Relaxed structures: Ge2Si2C

Biaxial strain was applied to Ge2Si2C in the (100) plane. Positive strain is tensile. Indices refer to the conventional cell of the ordered crystal (Imm2). The atoms and the rest of the lattice relaxed, so that the only stress is the imposed one.

Ge2Si2C (Imm2), relaxed in PBEsol (Quantum ESPRESSO):
{"group": "Imm2", "cell": {"a": 3.578, "b": 3.629, "c": 25.945}, "sites": [["C", "2a", 0, 0, 0.7595], ["C", "2b", 0, 0.5, 0.8933], ["Ge", "2a", 0, 0, 0.1573], ["Ge", "2a", 0, 0, 0.3523], ["Ge", "2a", 0, 0, 0.934], ["Ge", "2b", 0, 0.5, 0.718], ["Si", "2a", 0, 0, 0.546], ["Si", "2b", 0, 0.5, 0.1017], ["Si", "2b", 0, 0.5, 0.2956], ["Si", "2b", 0, 0.5, 0.4922]]}

Ge2Si2C (Imm2), -1.2% biaxial strain in the (100) plane, relaxed in r2SCAN (VASP):
{"group": "Imm2", "cell": {"a": 3.591, "b": 3.63, "c": 25.615}, "sites": [["C", "2a", 0, 0, 0.7406], ["C", "2b", 0, 0.5, 0.1066], ["Ge", "2a", 0, 0, 0.1474], ["Ge", "2a", 0, 0, 0.3424], ["Ge", "2a", 0, 0, 0.5649], ["Ge", "2b", 0, 0.5, 0.2833], ["Si", "2a", 0, 0, 0.9533], ["Si", "2b", 0, 0.5, 0.508], ["Si", "2b", 0, 0.5, 0.7046], ["Si", "2b", 0, 0.5, 0.8989]]}

Ge2Si2C (Imm2), -1.2% biaxial strain in the (100) plane, relaxed in PBEsol (Quantum ESPRESSO):
{"group": "Imm2", "cell": {"a": 3.585, "b": 3.617, "c": 25.633}, "sites": [["C", "2a", 0, 0, 0.107], ["C", "2b", 0, 0.5, 0.7401], ["Ge", "2a", 0, 0, 0.2824], ["Ge", "2b", 0, 0.5, 0.1473], ["Ge", "2b", 0, 0.5, 0.342], ["Ge", "2b", 0, 0.5, 0.5657], ["Si", "2a", 0, 0, 0.5083], ["Si", "2a", 0, 0, 0.705], ["Si", "2a", 0, 0, 0.8987], ["Si", "2b", 0, 0.5, 0.9535]]}

Ge2Si2C (Imm2), -2.4% biaxial strain in the (100) plane, relaxed in r2SCAN (VASP):
{"group": "Imm2", "cell": {"a": 3.547, "b": 3.657, "c": 25.304}, "sites": [["C", "2a", 0, 0, 0.1069], ["C", "2b", 0, 0.5, 0.7402], ["Ge", "2a", 0, 0, 0.2833], ["Ge", "2b", 0, 0.5, 0.147], ["Ge", "2b", 0, 0.5, 0.3418], ["Ge", "2b", 0, 0.5, 0.5649], ["Si", "2a", 0, 0, 0.5085], ["Si", "2a", 0, 0, 0.7052], ["Si", "2a", 0, 0, 0.8991], ["Si", "2b", 0, 0.5, 0.953]]}

Ge2Si2C (Imm2), -2.4% biaxial strain in the (100) plane, relaxed in PBEsol (Quantum ESPRESSO):
{"group": "Imm2", "cell": {"a": 3.541, "b": 3.654, "c": 25.322}, "sites": [["C", "2a", 0, 0, 0.7397], ["C", "2b", 0, 0.5, 0.1074], ["Ge", "2a", 0, 0, 0.1467], ["Ge", "2a", 0, 0, 0.3413], ["Ge", "2a", 0, 0, 0.5656], ["Ge", "2b", 0, 0.5, 0.2825], ["Si", "2a", 0, 0, 0.9531], ["Si", "2b", 0, 0.5, 0.5089], ["Si", "2b", 0, 0.5, 0.7058], ["Si", "2b", 0, 0.5, 0.899]]}

Ge2Si2C (Imm2), -3.6% biaxial strain in the (100) plane, relaxed in r2SCAN (VASP):
{"group": "Imm2", "cell": {"a": 3.504, "b": 3.689, "c": 24.993}, "sites": [["C", "2a", 0, 0, 0.7397], ["C", "2b", 0, 0.5, 0.1074], ["Ge", "2a", 0, 0, 0.1466], ["Ge", "2a", 0, 0, 0.3412], ["Ge", "2a", 0, 0, 0.565], ["Ge", "2b", 0, 0.5, 0.2832], ["Si", "2a", 0, 0, 0.9526], ["Si", "2b", 0, 0.5, 0.509], ["Si", "2b", 0, 0.5, 0.7058], ["Si", "2b", 0, 0.5, 0.8994]]}

Ge2Si2C (Imm2), -3.6% biaxial strain in the (100) plane, relaxed in PBEsol (Quantum ESPRESSO):
{"group": "Imm2", "cell": {"a": 3.498, "b": 3.69, "c": 25.011}, "sites": [["C", "2a", 0, 0, 0.7391], ["C", "2b", 0, 0.5, 0.1079], ["Ge", "2a", 0, 0, 0.1463], ["Ge", "2a", 0, 0, 0.3407], ["Ge", "2a", 0, 0, 0.5656], ["Ge", "2b", 0, 0.5, 0.2825], ["Si", "2a", 0, 0, 0.9527], ["Si", "2b", 0, 0.5, 0.5095], ["Si", "2b", 0, 0.5, 0.7065], ["Si", "2b", 0, 0.5, 0.8993]]}

Ge2Si2C (Imm2), -3.6% biaxial strain in the (100) plane, other dimensions held, relaxed in r2SCAN (VASP):
{"group": "Imm2", "cell": {"a": 3.504, "b": 3.602, "c": 24.993}, "sites": [["C", "2a", 0, 0, 0.1072], ["C", "2b", 0, 0.5, 0.74], ["Ge", "2a", 0, 0, 0.2829], ["Ge", "2b", 0, 0.5, 0.1469], ["Ge", "2b", 0, 0.5, 0.3416], ["Ge", "2b", 0, 0.5, 0.5653], ["Si", "2a", 0, 0, 0.5087], ["Si", "2a", 0, 0, 0.7054], ["Si", "2a", 0, 0, 0.899], ["Si", "2b", 0, 0.5, 0.953]]}

Ge2Si2C (Imm2), -3.6% biaxial strain in the (100) plane, other dimensions held, relaxed in PBEsol (Quantum ESPRESSO):
{"group": "Imm2", "cell": {"a": 3.498, "b": 3.578, "c": 25.011}, "sites": [["C", "2a", 0, 0, 0.1076], ["C", "2b", 0, 0.5, 0.7396], ["Ge", "2a", 0, 0, 0.282], ["Ge", "2b", 0, 0.5, 0.1468], ["Ge", "2b", 0, 0.5, 0.3413], ["Ge", "2b", 0, 0.5, 0.566], ["Si", "2a", 0, 0, 0.5089], ["Si", "2a", 0, 0, 0.7059], ["Si", "2a", 0, 0, 0.8988], ["Si", "2b", 0, 0.5, 0.9532]]}
